Computed properties of Co3GeAl2 (P4/mmm)

This crystal was built from Co3GaAl2 (P4/mmm) by replacing Ga by Ge.

Method
We optimised the atoms and lattice with plane-wave r2SCAN in our DFT code, keeping the symmetry. We then ran PBEsol+SOC (VASP) on the result. For comparison we relaxed it with the hybrid HSE06 (our DFT code) and PBEsol (our DFT code).

Computing times, on virtual CPUs of a shared AMD EPYC server
Method | k-points | One run
r2SCAN (our DFT code) | 14×14×5 | 89 s on 1 CPU
PBEsol (our DFT code) | 14×14×5 | 60 s on 1 CPU
PBEsol+SOC (VASP) | 14×14×5 | not given
rSCAN (VASP) | 14×14×5 | not given
r2SCAN-L (VASP) | 14×14×5 | not given
HSE06 (our DFT code) | 11×11×4 | 42 s on 8 CPUs
HSEsol (our DFT code) | 11×11×4 | 42 s on 8 CPUs
PBEsol+DMFT (w2dynamics) | 18×18×6 | not given
One run is the wall time to compute the 6-atom cell from scratch, at fixed geometry with those k-points, plus any analysis of its bands, orbitals and charges, which differs between methods. DMFT's k-points and times are for primitive cells, which can have fewer atoms, and one run covers its bands and all the iterations of its loop.

r2SCAN tends to overstate a metal's moments. HSE06 tends to make a metal's bands too wide and its moments too large, so a GGA is often nearer to measurement. The density of states is a broadened average over interpolated bands, and can be 20% or more from the value at the Fermi level itself. Bulk Co3GeAl2 was computed with parallel spins. At its relaxed geometry under PBEsol, one antiparallel start ends within 15 meV per magnetic atom, so the true order is left open. That test may not hold for r2SCAN, which finds much larger moments.

Structure
data_Co3GeAl2
_symmetry_space_group_name_H-M 'P4/mmm'
_symmetry_Int_Tables_number 123
_cell_length_a 2.856
_cell_length_b 2.856
_cell_length_c 8.48
_cell_angle_alpha 90
_cell_angle_beta 90
_cell_angle_gamma 90
loop_
_atom_site_label
_atom_site_fract_x
_atom_site_fract_y
_atom_site_fract_z
Al1 0.5 0.5 0.1638
Co1 0 0 0
Co2 0 0 0.3398
Ge1 0.5 0.5 0.5

Stability
At 0 K, r2SCAN finds no imaginary vibration at the zone centre.

Properties
Property | r2SCAN | HSE06 | PBEsol | PBEsol+SOC
Formation energy (eV/atom) | −0.354 | −0.332 | −0.461 | n/a
Spin moment per atom (μB) | 0.27 | 0.37 | 0.21 | 0.22
Volume per atom (Å³) | 11.53 | 11.62 | 11.44 | n/a
Bulk modulus (GPa) | n/a | 160 | 191 | n/a
Density of states at E_F (states/eV per atom) | 0.34 | 0.26 | 0.49 | 0.49
Shear modulus (GPa) | n/a | 88 | 87 | n/a
Debye temperature from elasticity (K) | n/a | 512 | 508 | n/a

It has no band gap in r2SCAN, and the states at the Fermi level are mainly Co d. It has none in HSE06 or HSEsol either. Dynamical mean-field theory (PBEsol+DMFT in w2dynamics; U = 7.3 eV and J = 0.88 eV on Co d) describes the paramagnet at 600 K. Such results depend on U and J. The paramagnet is a Fermi liquid. It has a mass enhancement of 1.5 and no large unscreened d moment.